Relaxed structures: GeS

Biaxial strain was applied to GeS in the (100) plane. Positive strain is tensile. The atoms and the rest of the lattice relaxed, so that the only stress is the imposed one.

GeS (Pnma), -0.5% biaxial strain in the (100) plane, relaxed in rev-vdW-DF2 (VASP):
{"group": "Pnma", "cell": {"a": 10.583, "b": 3.667, "c": 4.256}, "sites": [["Ge", "4c", 0.1229, 0.75, 0.625], ["S", "4c", 0.1495, 0.25, 0.0054]]}

GeS (Pnma), -1% biaxial strain in the (100) plane, relaxed in rev-vdW-DF2 (VASP):
{"group": "Pnma", "cell": {"a": 10.601, "b": 3.648, "c": 4.234}, "sites": [["Ge", "4c", 0.1229, 0.75, 0.6243], ["S", "4c", 0.1494, 0.25, 0.0073]]}

GeS (Pnma), -1.5% biaxial strain in the (100) plane, relaxed in rev-vdW-DF2 (VASP):
{"group": "Pnma", "cell": {"a": 10.622, "b": 3.63, "c": 4.213}, "sites": [["Ge", "4c", 0.1229, 0.75, 0.6231], ["S", "4c", 0.1495, 0.25, 0.0087]]}

GeS (Pnma), -1.5% biaxial strain in the (100) plane, other dimensions held, relaxed in rev-vdW-DF2 (VASP):
{"group": "Pnma", "cell": {"a": 10.565, "b": 3.63, "c": 4.213}, "sites": [["Ge", "4c", 0.1222, 0.75, 0.6229], ["S", "4c", 0.1491, 0.25, 0.0082]]}
